Relaxed structures: PbBr2

Sheets with different numbers of (001) layers were taken from layered PbBr2, stacked as in the bulk. Each sheet stands free in vacuum, and its atoms and in-plane lattice relaxed.

PbBr2 (Pnma), relaxed in rev-vdW-DF2 (Quantum ESPRESSO):
{"group": "Pnma", "cell": {"a": 7.549, "b": 4.47, "c": 12.972}, "sites": [["Br", "4c", 0.086, 0.25, 0.1309], ["Br", "4c", 0.0873, 0.75, 0.3695], ["Pb", "4c", 0.25, 0.75, 0.0005]]}

PbBr2 (Pnma), relaxed in LDA (SIESTA):
{"group": "Pnma", "cell": {"a": 7.35, "b": 4.38, "c": 12.424}, "sites": [["Br", "4c", 0.0865, 0.25, 0.1359], ["Br", "4c", 0.089, 0.75, 0.3646], ["Pb", "4c", 0.2499, 0.75, 0.0007]]}

A sheet of PbBr2 (Pnma), 1 layer, relaxed in rev-vdW-DF2 (Quantum ESPRESSO):
6
Lattice="7.625 0 0 0 4.4023 0 0 0 16.3318" pbc="T T F"
Br 3.177 1.101 6.458
Br 6.989 3.302 6.458
Pb 5.719 1.101 8.166
Pb 1.906 3.302 8.166
Br 0.636 1.101 9.874
Br 4.448 3.302 9.874

A sheet of PbBr2 (Pnma), 1 layer, relaxed in LDA (SIESTA):
6
Lattice="7.4097 0 0 0 4.2809 0 0 0 16.3318" pbc="T T F"
Br 3.087 1.07 6.461
Br 6.792 3.211 6.461
Pb 5.557 1.07 8.166
Pb 1.852 3.211 8.166
Br 0.618 1.07 9.871
Br 4.323 3.211 9.871

A sheet of PbBr2 (Pnma), 2 layers, relaxed in rev-vdW-DF2 (Quantum ESPRESSO):
12
Lattice="7.5883 0 0 0 4.4328 0 0 0 23.5277" pbc="T T F"
Br 3.152 1.108 6.796
Br 6.946 3.325 6.796
Pb 5.688 1.108 8.5
Pb 1.893 3.325 8.5
Br 0.646 1.108 10.202
Br 4.44 3.325 10.202
Br 4.44 1.108 13.326
Br 0.646 3.325 13.326
Pb 1.893 1.108 15.027
Pb 5.688 3.325 15.027
Br 6.946 1.108 16.732
Br 3.152 3.325 16.732

A sheet of PbBr2 (Pnma), 2 layers, relaxed in LDA (SIESTA):
12
Lattice="7.381 0 0 0 4.3261 0 0 0 23.5277" pbc="T T F"
Br 3.062 1.082 6.939
Br 6.752 3.245 6.939
Pb 5.532 1.082 8.636
Pb 1.842 3.245 8.636
Br 0.632 1.082 10.333
Br 4.323 3.245 10.333
Br 4.323 1.082 13.195
Br 0.632 3.245 13.195
Pb 1.842 1.082 14.892
Pb 5.532 3.245 14.892
Br 6.752 1.082 16.588
Br 3.062 3.245 16.588
